Relaxed structures: FeTaO2Se2

A uniaxial stress strained FeTaO2Se2 along [001]. Positive strain is tensile. Indices refer to the conventional cell of the ordered crystal (P2/m). The atoms and the rest of the lattice relaxed, so that the only stress is the imposed one.

FeTaO2Se2 (P2/m), -1.5% uniaxial strain along [001], spin-polarized, relaxed in PBEsol (VASP):
{"group": "P2/m", "cell": {"a": 5.67, "b": 3.082, "c": 11.033, "beta": 104.27}, "sites": [["Fe", "1e", 0.5, 0.5, 0], ["Fe", "1f", 0, 0.5, 0.5], ["O", "2n", 0.1598, 0.5, 0.3447], ["O", "2n", 0.3402, 0.5, 0.1553], ["Se", "2m", 0.1869, 0, 0.8912], ["Se", "2m", 0.3131, 0, 0.6089], ["Ta", "2m", 0.25, 0, 0.25]]}

FeTaO2Se2 (P2/m), -0.75% uniaxial strain along [001], spin-polarized, relaxed in PBEsol (VASP):
{"group": "P2/m", "cell": {"a": 5.588, "b": 3.077, "c": 5.65, "beta": 105.43}, "sites": [["Fe", "1h", 0.5, 0.5, 0.5], ["O", "2n", 0.1885, 0.5, 0.1856], ["Se", "2m", 0.2841, 0, 0.7062], ["Ta", "1a", 0, 0, 0]]}

FeTaO2Se2 (P2/m), +0.75% uniaxial strain along [001], spin-polarized, relaxed in PBEsol (VASP):
{"group": "P2/m", "cell": {"a": 5.614, "b": 3.066, "c": 5.674, "beta": 105.47}, "sites": [["Fe", "1h", 0.5, 0.5, 0.5], ["O", "2n", 0.187, 0.5, 0.1868], ["Se", "2m", 0.2896, 0, 0.7122], ["Ta", "1a", 0, 0, 0]]}

FeTaO2Se2 (P2/m), +1.5% uniaxial strain along [001], spin-polarized, relaxed in PBEsol (VASP):
{"group": "P2/m", "cell": {"a": 5.596, "b": 3.061, "c": 5.716, "beta": 105.47}, "sites": [["Fe", "1h", 0.5, 0.5, 0.5], ["O", "2n", 0.1876, 0.5, 0.186], ["Se", "2m", 0.2877, 0, 0.7106], ["Ta", "1a", 0, 0, 0]]}

FeTaO2Se2 (P2/m), +1.5% uniaxial strain along [001], other dimensions held, spin-polarized, relaxed in PBEsol (VASP):
{"group": "P2/m", "cell": {"a": 5.638, "b": 3.07, "c": 11.299, "beta": 103.0}, "sites": [["Fe", "1e", 0.5, 0.5, 0], ["Fe", "1f", 0, 0.5, 0.5], ["O", "2n", 0.1563, 0.5, 0.3429], ["O", "2n", 0.3436, 0.5, 0.1571], ["Se", "2m", 0.1828, 0, 0.8942], ["Se", "2m", 0.3173, 0, 0.6058], ["Ta", "2m", 0.2499, 0, 0.25]]}
